Relaxed structures: B2AsN

In B2AsN, every As atom was replaced by P or Sb. Each began in the structure of B2AsN, and the atoms and the lattice relaxed within its symmetry.

B2SbN (P-4m2), unstable to distortion according to a learned potential, relaxed in PBEsol (VASP):
{"group": "P-4m2", "cell": {"a": 2.71, "c": 6.41}, "sites": [["B", "2g", 0, 0.5, 0.8727], ["N", "1a", 0, 0, 0], ["Sb", "1c", 0.5, 0.5, 0.5]]}

B2PN (P-4m2), held on the lattice of B2AsN, relaxed in PBEsol (VASP):
{"group": "P-4m2", "cell": {"a": 2.973, "c": 4.278}, "sites": [["B", "2g", 0, 0.5, 0.7909], ["N", "1a", 0, 0, 0], ["P", "1c", 0.5, 0.5, 0.5]]}

B2PN (P-4m2), held on the lattice of B2AsN, relaxed in PBE (Quantum ESPRESSO):
{"group": "P-4m2", "cell": {"a": 3.0, "c": 4.307}, "sites": [["B", "2g", 0, 0.5, 0.7887], ["N", "1a", 0, 0, 0], ["P", "1c", 0.5, 0.5, 0.5]]}
